Computed properties of Ag6PAs (P4/mmm)

This crystal was modelled from Cu6PAs (P4/mmm; itself made from Cu3As by substitution) by replacing Cu by Ag.

Method
The geometry is from PBEsol (VASP, 520 eV cutoff) under symmetry constraints. Values from the machine-learned potential PET-OMAD-S follow a separate relaxation.

Computing times, on virtual CPUs of a shared server
Method | k-points | One run
PBEsol (VASP) | 8×8×4 | not given
SCAN (GPAW) | 8×8×4 | 3.8 min on 8 CPUs
PET-OMAD-S | n/a | under 1 s on 1 CPU
One run is the wall time to compute the 8-atom cell from scratch, at fixed geometry with those k-points, plus any analysis of its bands, orbitals and charges, which differs between methods.

A machine-learned potential finds that this structure, once disturbed, distorts and gains at least 40 meV per atom. The density of states is a broadened average over interpolated bands, and can be 20% or more from the value at the Fermi level itself. The formation energy's elemental references include orthorhombic P.

Structure
The crystal is tetragonal (P4/mmm). Its primitive cell in POSCAR format:
Ag6PAs
1.0
4.0478 0 0
0 4.0478 0
0 0 8.0846
P Ag As
1 6 1
Direct
0 0 0
0.5 0.5 0
0 0.5 0.2447
0.5 0 0.2447
0.5 0.5 0.5
0 0.5 0.7553
0.5 0 0.7553
0 0 0.5

Properties
Property | PBEsol | PET-OMAD-S
Formation energy (eV/atom) | 0.114 | 0.124
Volume per atom (Å³) | 16.56 | 16.56
Bulk modulus (GPa) | n/a | 110
Density of states at E_F (states/eV per atom) | 0.32 | n/a

It has no band gap in PBEsol.

Stability
At 0 K, local-orbital PBE in the program SIESTA finds no imaginary vibration at the zone centre, though PET-OMAD-S finds it unstable, with imaginary vibration in a supercell of 32 atoms (down to 135i cm⁻¹). In PBEsol it is unstable against its elements.